Relaxed structures: CsScS2

In CsScS2, every Sc atom was replaced by Al, Y or In. Each began in the structure of CsScS2, and the atoms and the lattice relaxed within its symmetry.

CsScS2 (R-3m), relaxed in HSE06 (VASP):
{"group": "R-3m", "cell": {"a": 3.882, "c": 23.793}, "sites": [["Cs", "3a", 0, 0, 0], ["S", "6c", 0, 0, 0.2245], ["Sc", "3b", 0, 0, 0.5]]}

CsScS2 (R-3m), relaxed in PBEsol (VASP):
{"group": "R-3m", "cell": {"a": 3.834, "c": 23.518}, "sites": [["Cs", "3a", 0, 0, 0], ["S", "6c", 0, 0, 0.2251], ["Sc", "3b", 0, 0, 0.5]]}

CsScS2 (R-3m), relaxed in LAK (VASP):
{"group": "R-3m", "cell": {"a": 3.914, "c": 24.095}, "sites": [["Cs", "3a", 0, 0, 0], ["S", "6c", 0, 0, 0.2242], ["Sc", "3b", 0, 0, 0.5]]}

CsAlS2 (R-3m), relaxed in PBEsol (VASP):
{"group": "R-3m", "cell": {"a": 3.662, "c": 23.328}, "sites": [["Al", "3b", 0, 0, 0.5], ["Cs", "3a", 0, 0, 0], ["S", "6c", 0, 0, 0.2216]]}

CsAlS2 (R-3m), relaxed in r2SCAN (VASP):
{"group": "R-3m", "cell": {"a": 3.684, "c": 23.663}, "sites": [["Al", "3b", 0, 0, 0.5], ["Cs", "3a", 0, 0, 0], ["S", "6c", 0, 0, 0.2207]]}

CsAlS2 (R-3m), relaxed in LAK (VASP):
{"group": "R-3m", "cell": {"a": 3.705, "c": 23.864}, "sites": [["Al", "3b", 0, 0, 0.5], ["Cs", "3a", 0, 0, 0], ["S", "6c", 0, 0, 0.2202]]}

CsYS2 (R-3m), relaxed in HSE06 (VASP):
{"group": "R-3m", "cell": {"a": 4.086, "c": 24.072}, "sites": [["Cs", "3a", 0, 0, 0], ["S", "6c", 0, 0, 0.2271], ["Y", "3b", 0, 0, 0.5]]}

CsYS2 (R-3m), relaxed in LAK (VASP):
{"group": "R-3m", "cell": {"a": 4.123, "c": 24.329}, "sites": [["Cs", "3a", 0, 0, 0], ["S", "6c", 0, 0, 0.2271], ["Y", "3b", 0, 0, 0.5]]}

CsInS2 (R-3m), relaxed in HSE06 (VASP):
{"group": "R-3m", "cell": {"a": 3.957, "c": 23.817}, "sites": [["Cs", "3a", 0, 0, 0], ["In", "3b", 0, 0, 0.5], ["S", "6c", 0, 0, 0.2251]]}

CsInS2 (R-3m), relaxed in LAK (VASP):
{"group": "R-3m", "cell": {"a": 4.004, "c": 24.098}, "sites": [["Cs", "3a", 0, 0, 0], ["In", "3b", 0, 0, 0.5], ["S", "6c", 0, 0, 0.2252]]}

CsInS2 (R-3m), held on the lattice of CsScS2, relaxed in HSE06 (VASP):
{"group": "R-3m", "cell": {"a": 3.882, "c": 23.793}, "sites": [["Cs", "3a", 0, 0, 0], ["In", "3b", 0, 0, 0.5], ["S", "6c", 0, 0, 0.2258]]}

CsInS2 (R-3m), held on the lattice of CsScS2, relaxed in PBEsol (VASP):
{"group": "R-3m", "cell": {"a": 3.834, "c": 23.518}, "sites": [["Cs", "3a", 0, 0, 0], ["In", "3b", 0, 0, 0.5], ["S", "6c", 0, 0, 0.2271]]}

CsInS2 (R-3m), held on the lattice of CsScS2, relaxed in r2SCAN (VASP):
{"group": "R-3m", "cell": {"a": 3.884, "c": 23.908}, "sites": [["Cs", "3a", 0, 0, 0], ["In", "3b", 0, 0, 0.5], ["S", "6c", 0, 0, 0.226]]}

CsInS2 (R-3m), held on the lattice of CsScS2, relaxed in LAK (VASP):
{"group": "R-3m", "cell": {"a": 3.914, "c": 24.094}, "sites": [["Cs", "3a", 0, 0, 0], ["In", "3b", 0, 0, 0.5], ["S", "6c", 0, 0, 0.2259]]}
